Relaxed structures: Bi2Pd

The crystal structure of Bi2Pd was changed from C2/m to I4/mmm or P-1. The composition was held, and the atoms and the lattice relaxed within each structure's symmetry.

Bi2Pd (C2/m), started as C2/m, relaxed in r2SCAN+D3(BJ) (VASP):
{"group": "C2/m", "cell": {"a": 12.733, "b": 4.268, "c": 5.681, "beta": 103.17}, "sites": [["Bi", "4i", 0.0711, 0.5, 0.7928], ["Bi", "4i", 0.1586, 0, 0.3149], ["Pd", "4i", 0.2217, 0, 0.8292]]}

Bi2Pd (C2/m), started as C2/m, relaxed in PBE+D3(BJ) (VASP):
{"group": "C2/m", "cell": {"a": 12.672, "b": 4.252, "c": 5.66, "beta": 102.65}, "sites": [["Bi", "4i", 0.0703, 0.5, 0.7901], ["Bi", "4i", 0.1548, 0, 0.3162], ["Pd", "4i", 0.223, 0, 0.8303]]}

Bi2Pd (I4/mmm), relaxed in r2SCAN+D3(BJ) (VASP):
{"group": "I4/mmm", "cell": {"a": 3.368, "c": 12.949}, "sites": [["Bi", "4e", 0, 0, 0.3642], ["Pd", "2a", 0, 0, 0]]}
